Relaxed structures: Y2Au3Ga4Al

In Y2Au3Ga4Al, one Ga atom in 12 (site 3 of 3) was replaced by Li or Zn. All runs used one cell of 30 atoms, in which the atoms and the lattice relaxed.

Y2Au3Ga4Al (C222), relaxed in PBEsol:
{"group": "C222", "cell": {"a": 5.77, "b": 5.798, "c": 11.279}, "sites": [["Al", "2b", 0, 0.5, 0], ["Au", "2a", 0, 0, 0], ["Au", "4k", 0.25, 0.25, 0.3588], ["Ga", "2c", 0, 0.5, 0.5], ["Ga", "2d", 0, 0, 0.5], ["Ga", "4k", 0.25, 0.25, 0.1415], ["Y", "4k", 0.25, 0.25, 0.7565]]}

Y2Au3Ga4Al (C222), relaxed in HSE06:
{"group": "C222", "cell": {"a": 5.828, "b": 5.858, "c": 11.332}, "sites": [["Al", "2b", 0, 0.5, 0], ["Au", "2a", 0, 0, 0], ["Au", "4k", 0.25, 0.25, 0.359], ["Ga", "2c", 0, 0.5, 0.5], ["Ga", "2d", 0, 0, 0.5], ["Ga", "4k", 0.25, 0.25, 0.1411], ["Y", "4k", 0.25, 0.25, 0.7557]]}

Li substituting for Ga (site 3 of 3) in Y2Au3Ga4Al (C222), 1 in 12, relaxed in PBEsol:
30
Lattice="-4.0948 -4.0768 0 -4.0827 8.1416 0 0 0 -11.2768" pbc="T T T"
Au -4.091 -0.004 -11.254
Al -2.043 2.034 -11.274
Ga -2.029 -0.006 -9.68
Ga -6.132 4.067 -9.699
Ga -2.058 4.075 -9.68
Y -4.091 -2.027 -8.524
Y -4.091 2.019 -8.524
Y -4.085 6.105 -8.525
Au -2.026 -0.013 -7.227
Au -6.132 4.067 -7.238
Au -2.061 4.082 -7.227
Ga -4.091 -0.004 -5.669
Ga -4.088 -4.063 -5.625
Ga -2.056 -2.043 -5.619
Ga -6.126 2.035 -5.619
Ga -2.043 2.034 -5.649
Ga -4.094 4.055 -5.625
Au -4.112 -2.012 -4.023
Au -4.07 2.004 -4.023
Au -4.085 6.105 -4.006
Y -2.046 0.008 -2.766
Y -6.132 4.067 -2.827
Y -2.041 4.061 -2.766
Ga -4.047 -2.076 -1.555
Ga -4.135 2.068 -1.555
Li -4.085 6.105 -1.612
Al -6.214 2.034 -0.013
Au -4.074 4.153 -0.029
Al -6.05 6.1 -0.013
Au -4.096 8.057 -0.029

Li substituting for Ga (site 3 of 3) in Y2Au3Ga4Al (C222), 1 in 12, relaxed in r2SCAN:
30
Lattice="-4.1356 -4.1171 0 -4.1193 8.2179 0 0 0 -11.2746" pbc="T T T"
Al -2.062 2.053 -11.267
Au -4.13 -0.005 -11.242
Ga -2.042 -0.005 -9.682
Ga -6.19 4.104 -9.708
Ga -2.082 4.111 -9.682
Y -4.129 -2.047 -8.523
Y -4.131 2.036 -8.523
Y -4.122 6.162 -8.514
Au -2.048 -0.013 -7.214
Au -6.19 4.104 -7.23
Au -2.076 4.12 -7.214
Ga -4.13 -0.005 -5.664
Ga -4.128 -4.092 -5.627
Ga -2.087 -2.064 -5.619
Ga -6.174 2.053 -5.619
Ga -2.062 2.053 -5.647
Ga -4.132 4.082 -5.627
Au -4.156 -2.03 -4.024
Au -4.104 2.019 -4.024
Au -4.122 6.162 -4.038
Y -2.068 0.009 -2.765
Y -6.19 4.104 -2.827
Y -2.057 4.097 -2.765
Li -4.122 6.162 -1.625
Ga -4.084 -2.1 -1.541
Ga -4.176 2.089 -1.541
Al -6.274 2.049 -0.006
Au -4.108 4.209 -0.04
Al -6.106 6.159 -0.006
Au -4.136 8.116 -0.04

Li substituting for Ga (site 3 of 3) in Y2Au3Ga4Al (C222), 1 in 12, relaxed in HSE06:
30
Lattice="-4.1413 -4.1202 0 -4.1251 8.2242 0 0 0 -11.3322" pbc="T T T"
Au -4.136 -0.005 -11.298
Al -2.065 2.055 -11.321
Ga -6.198 4.107 -9.754
Ga -2.046 -0.01 -9.73
Ga -2.085 4.119 -9.73
Y -4.139 -2.047 -8.563
Y -4.133 2.036 -8.563
Y -4.128 6.167 -8.563
Au -2.049 -0.016 -7.258
Au -6.198 4.107 -7.272
Au -2.081 4.125 -7.258
Ga -4.133 -4.095 -5.658
Ga -4.136 -0.005 -5.697
Ga -2.065 2.055 -5.679
Ga -4.139 4.084 -5.658
Ga -2.09 -2.066 -5.648
Ga -6.181 2.055 -5.648
Au -4.128 6.167 -4.052
Au -4.163 -2.032 -4.039
Au -4.109 2.021 -4.039
Y -2.073 0.01 -2.782
Y -6.198 4.107 -2.843
Y -2.058 4.1 -2.782
Ga -4.092 -2.101 -1.551
Ga -4.18 2.09 -1.551
Li -4.128 6.167 -1.626
Al -6.281 2.053 -0.01
Au -4.115 4.203 -0.033
Al -6.116 6.161 -0.01
Au -4.141 8.13 -0.033

Zn substituting for Ga (site 3 of 3) in Y2Au3Ga4Al (C222), 1 in 12, relaxed in PBEsol:
30
Lattice="-4.092 -4.077 0 -4.0732 8.1352 0 0 0 -11.3224" pbc="T T T"
Au -4.086 -0.006 -11.314
Au -0.005 -0.005 -11.313
Al -2.04 2.032 -11.317
Au -4.074 4.07 -11.313
Ga -6.129 -0.001 -9.719
Ga -2.043 -0.012 -9.719
Ga -6.122 4.061 -9.726
Y -4.089 -2.041 -8.561
Y -4.083 2.028 -8.561
Y -4.076 6.1 -8.564
Au -2.042 -0.004 -7.265
Au -6.122 4.061 -7.27
Au -2.037 4.069 -7.265
Ga -4.091 -4.07 -5.668
Ga -2.052 -2.039 -5.657
Ga -4.086 -0.006 -5.668
Ga -6.12 2.027 -5.657
Ga -2.04 2.032 -5.66
Ga -4.08 4.058 -5.668
Au -4.076 6.1 -4.062
Au -4.096 -2.037 -4.048
Au -4.076 2.024 -4.048
Y -2.034 -0.011 -2.764
Y -6.122 4.061 -2.779
Y -2.045 4.075 -2.764
Ga -4.079 -2.048 -1.587
Ga -4.092 2.036 -1.587
Zn -4.076 6.1 -1.6
Al -6.167 2.028 -0.018
Al -6.077 6.094 -0.018

Zn substituting for Ga (site 3 of 3) in Y2Au3Ga4Al (C222), 1 in 12, relaxed in r2SCAN:
30
Lattice="-4.1327 -4.1204 0 -4.1101 8.2181 0 0 0 -11.3079" pbc="T T T"
Au -4.125 -0.008 -11.298
Al -2.059 2.053 -11.302
Au -4.11 4.114 -11.301
Au -4.117 8.209 -11.301
Ga -6.19 -0.005 -9.712
Ga -2.061 -0.01 -9.712
Ga -6.18 4.101 -9.724
Y -4.114 6.162 -8.55
Y -4.126 -2.062 -8.546
Y -4.124 2.047 -8.546
Au -6.18 4.101 -7.253
Au -2.06 -0.004 -7.245
Au -2.057 4.109 -7.245
Ga -4.13 -4.111 -5.658
Ga -2.073 -2.062 -5.651
Ga -4.125 -0.008 -5.661
Ga -6.177 2.047 -5.651
Ga -2.059 2.053 -5.652
Ga -4.12 4.096 -5.658
Au -4.136 -2.056 -4.051
Au -4.114 2.041 -4.051
Au -4.114 6.162 -4.07
Y -2.055 -0.012 -2.763
Y -6.18 4.101 -2.777
Y -2.062 4.117 -2.763
Ga -4.121 -2.072 -1.579
Ga -4.13 2.056 -1.579
Zn -4.114 6.162 -1.594
Al -6.223 2.046 -0.017
Al -6.137 6.157 -0.017

Zn substituting for Ga (site 3 of 3) in Y2Au3Ga4Al (C222), 1 in 12, relaxed in HSE06:
30
Lattice="-4.1362 -4.1168 0 -4.1142 8.2116 0 0 0 -11.3925" pbc="T T T"
Au -4.129 -0.007 -11.384
Au -0.009 -0.006 -11.377
Al -2.061 2.051 -11.386
Au -4.113 4.108 -11.377
Ga -6.192 -0.004 -9.782
Ga -2.065 -0.01 -9.782
Ga -6.186 4.098 -9.791
Y -4.131 -2.06 -8.606
Y -4.126 2.046 -8.606
Y -4.118 6.157 -8.617
Au -2.062 -0.004 -7.309
Au -6.186 4.098 -7.316
Au -2.059 4.106 -7.309
Ga -4.134 -4.106 -5.706
Ga -2.076 -2.059 -5.694
Ga -4.129 -0.007 -5.708
Ga -6.181 2.045 -5.694
Ga -2.061 2.051 -5.695
Ga -4.123 4.091 -5.706
Au -4.141 -2.054 -4.072
Au -4.117 2.039 -4.072
Au -4.118 6.157 -4.097
Y -2.061 -0.009 -2.79
Y -6.186 4.098 -2.808
Y -2.061 4.112 -2.79
Ga -4.123 -2.074 -1.591
Ga -4.135 2.06 -1.591
Zn -4.118 6.157 -1.608
Al -6.223 2.045 -0.01
Al -6.149 6.152 -0.01
